Relaxed structures: MnCo2CuN

In MnCo2CuN, one Cu atom in 6 was replaced by Cr, Ni or Cd. All runs used one cell of 30 atoms, in which the atoms and the lattice relaxed.

MnCo2CuN (P2/m), spin-polarized, relaxed in r2SCAN:
{"group": "P2/m", "cell": {"a": 3.728, "b": 3.728, "c": 3.89, "beta": 90.06}, "sites": [["Co", "1f", 0, 0.5, 0.5], ["Co", "1g", 0.5, 0, 0.5], ["Cu", "1e", 0.5, 0.5, 0], ["Mn", "1a", 0, 0, 0], ["N", "1c", 0, 0, 0.5]]}

MnCo2CuN (P2/m), spin-polarized, relaxed in HSE06:
{"group": "P2/m", "cell": {"a": 3.81, "b": 3.811, "c": 3.929, "beta": 90.04}, "sites": [["Co", "1f", 0, 0.5, 0.5], ["Co", "1g", 0.5, 0, 0.5], ["Cu", "1e", 0.5, 0.5, 0], ["Mn", "1a", 0, 0, 0], ["N", "1c", 0, 0, 0.5]]}

Cr substituting for Cu in MnCo2CuN (P2/m), 1 in 6, spin-polarized, relaxed in r2SCAN:
{"group": "C2/m", "cell": {"a": 10.8, "b": 7.491, "c": 8.625, "beta": 110.34}, "sites": [["Co", "4f", 0.25, 0.25, 0.5], ["Co", "4i", 0.0843, 0, 0.3366], ["Co", "4i", 0.0844, 0.5, 0.3352], ["Co", "4i", 0.2489, 0.5, 0.0008], ["Co", "8j", 0.0825, 0.2486, 0.8342], ["Cr", "2b", 0, 0.5, 0], ["Cu", "2a", 0, 0, 0], ["Cu", "4i", 0.1635, 0.5, 0.6636], ["Cu", "4i", 0.168, 0, 0.6683], ["Mn", "4h", 0, 0.2475, 0.5], ["Mn", "8j", 0.1722, 0.2414, 0.1723], ["N", "4e", 0.25, 0.25, 0], ["N", "8j", 0.0828, 0.2501, 0.3327]]}

Cr substituting for Cu in MnCo2CuN (P2/m), 1 in 6, spin-polarized, relaxed in PBEsol (doubtful):
{"group": "C2/m", "cell": {"a": 10.456, "b": 7.354, "c": 8.297, "beta": 108.91}, "sites": [["Co", "4f", 0.25, 0.25, 0.5], ["Co", "4i", 0.083, 0.5, 0.3232], ["Co", "4i", 0.0864, 0, 0.3253], ["Co", "4i", 0.2437, 0.5, 0.9986], ["Co", "8j", 0.0807, 0.2563, 0.8378], ["Cr", "2b", 0, 0.5, 0], ["Cu", "2a", 0, 0, 0], ["Cu", "4i", 0.1653, 0, 0.6673], ["Cu", "4i", 0.1668, 0.5, 0.6663], ["Mn", "4h", 0, 0.249, 0.5], ["Mn", "8j", 0.1616, 0.2584, 0.1614], ["N", "4e", 0.25, 0.25, 0], ["N", "8j", 0.084, 0.2491, 0.3343]]}

Cr substituting for Cu in MnCo2CuN (P2/m), 1 in 6, spin-polarized, relaxed in HSE06:
{"group": "C2/m", "cell": {"a": 11.06, "b": 7.638, "c": 8.724, "beta": 109.4}, "sites": [["Co", "4f", 0.25, 0.25, 0.5], ["Co", "4i", 0.0862, 0.5, 0.3424], ["Co", "4i", 0.0931, 0, 0.3399], ["Co", "4i", 0.2498, 0, 0.9989], ["Co", "8j", 0.0817, 0.2483, 0.8368], ["Cr", "2b", 0, 0.5, 0], ["Cu", "2a", 0, 0, 0], ["Cu", "4i", 0.1631, 0.5, 0.6614], ["Cu", "4i", 0.1631, 0, 0.6735], ["Mn", "4h", 0, 0.2412, 0.5], ["Mn", "8j", 0.1755, 0.2462, 0.1737], ["N", "4e", 0.25, 0.25, 0], ["N", "8j", 0.0812, 0.2505, 0.3312]]}

Ni substituting for Cu in MnCo2CuN (P2/m), 1 in 6, spin-polarized, relaxed in r2SCAN:
{"group": "C2/m", "cell": {"a": 10.775, "b": 7.441, "c": 8.622, "beta": 110.71}, "sites": [["Co", "4f", 0.25, 0.25, 0.5], ["Co", "4i", 0.0833, 0.5, 0.333], ["Co", "4i", 0.0836, 0, 0.3328], ["Co", "4i", 0.25, 0, 0.0007], ["Co", "8j", 0.0836, 0.2504, 0.8331], ["Cu", "2a", 0, 0, 0], ["Cu", "4i", 0.167, 0, 0.6662], ["Cu", "4i", 0.1676, 0.5, 0.6691], ["Mn", "4h", 0, 0.2507, 0.5], ["Mn", "8j", 0.1633, 0.2551, 0.1634], ["N", "4e", 0.25, 0.25, 0], ["N", "8j", 0.0832, 0.2498, 0.3334], ["Ni", "2b", 0, 0.5, 0]]}

Ni substituting for Cu in MnCo2CuN (P2/m), 1 in 6, spin-polarized, relaxed in PBEsol:
{"group": "C2/m", "cell": {"a": 10.473, "b": 7.362, "c": 8.305, "beta": 109.0}, "sites": [["Co", "4f", 0.25, 0.25, 0.5], ["Co", "4i", 0.0806, 0.5, 0.3308], ["Co", "4i", 0.0812, 0, 0.3348], ["Co", "4i", 0.2469, 0.5, 0.0008], ["Co", "8j", 0.0825, 0.2532, 0.8353], ["Cu", "2a", 0, 0, 0], ["Cu", "4i", 0.1672, 0, 0.6672], ["Cu", "4i", 0.1693, 0.5, 0.667], ["Mn", "4h", 0, 0.2493, 0.5], ["Mn", "8j", 0.1633, 0.2556, 0.1635], ["N", "4e", 0.25, 0.25, 0], ["N", "8j", 0.0835, 0.2496, 0.3338], ["Ni", "2b", 0, 0.5, 0]]}

Ni substituting for Cu in MnCo2CuN (P2/m), 1 in 6, spin-polarized, relaxed in HSE06:
{"group": "C2/m", "cell": {"a": 10.937, "b": 7.61, "c": 8.736, "beta": 110.09}, "sites": [["Co", "4f", 0.25, 0.25, 0.5], ["Co", "4i", 0.0822, 0.5, 0.3318], ["Co", "4i", 0.0833, 0, 0.3316], ["Co", "4i", 0.2496, 0.5, 0.9989], ["Co", "8j", 0.0838, 0.2523, 0.8325], ["Cu", "2a", 0, 0, 0], ["Cu", "4i", 0.1653, 0, 0.6656], ["Cu", "4i", 0.1684, 0.5, 0.6658], ["Mn", "4h", 0, 0.2511, 0.5], ["Mn", "8j", 0.164, 0.254, 0.1641], ["N", "4e", 0.25, 0.25, 0], ["N", "8j", 0.0835, 0.2497, 0.3337], ["Ni", "2b", 0, 0.5, 0]]}

Cd substituting for Cu in MnCo2CuN (P2/m), 1 in 6, spin-polarized, relaxed in r2SCAN:
{"group": "C2/m", "cell": {"a": 10.826, "b": 7.5, "c": 8.65, "beta": 110.45}, "sites": [["Cd", "2b", 0, 0.5, 0], ["Co", "4f", 0.25, 0.25, 0.5], ["Co", "4i", 0.0851, 0, 0.3354], ["Co", "4i", 0.0852, 0.5, 0.3405], ["Co", "4i", 0.2471, 0, 0.9999], ["Co", "8j", 0.084, 0.2448, 0.8312], ["Cu", "2a", 0, 0, 0], ["Cu", "4i", 0.1632, 0.5, 0.6649], ["Cu", "4i", 0.1672, 0, 0.6664], ["Mn", "4h", 0, 0.2489, 0.5], ["Mn", "8j", 0.1724, 0.2412, 0.1728], ["N", "4e", 0.25, 0.25, 0], ["N", "8j", 0.0833, 0.2497, 0.3336]]}

Cd substituting for Cu in MnCo2CuN (P2/m), 1 in 6, spin-polarized, relaxed in PBEsol:
{"group": "C2/m", "cell": {"a": 10.523, "b": 7.404, "c": 8.347, "beta": 108.9}, "sites": [["Cd", "2b", 0, 0.5, 0], ["Co", "4f", 0.25, 0.25, 0.5], ["Co", "4i", 0.0814, 0, 0.3377], ["Co", "4i", 0.0821, 0.5, 0.3439], ["Co", "4i", 0.2448, 0, 0.0014], ["Co", "8j", 0.0864, 0.2441, 0.8263], ["Cu", "2a", 0, 0, 0], ["Cu", "4i", 0.1637, 0.5, 0.6644], ["Cu", "4i", 0.1703, 0, 0.6658], ["Mn", "4h", 0, 0.2493, 0.5], ["Mn", "8j", 0.1733, 0.2358, 0.174], ["N", "4e", 0.25, 0.25, 0], ["N", "8j", 0.0834, 0.25, 0.3332]]}

Cd substituting for Cu in MnCo2CuN (P2/m), 1 in 6, spin-polarized, relaxed in HSE06:
{"group": "C2/m", "cell": {"a": 10.995, "b": 7.655, "c": 8.761, "beta": 109.92}, "sites": [["Cd", "2b", 0, 0.5, 0], ["Co", "4f", 0.25, 0.25, 0.5], ["Co", "4i", 0.0846, 0, 0.3369], ["Co", "4i", 0.0857, 0.5, 0.3403], ["Co", "4i", 0.2477, 0, 0], ["Co", "8j", 0.0839, 0.2448, 0.8314], ["Cu", "2a", 0, 0, 0], ["Cu", "4i", 0.1632, 0.5, 0.6657], ["Cu", "4i", 0.1675, 0, 0.6666], ["Mn", "4h", 0, 0.2481, 0.5], ["Mn", "8j", 0.1718, 0.242, 0.172], ["N", "4e", 0.25, 0.25, 0], ["N", "8j", 0.0837, 0.2496, 0.3337]]}
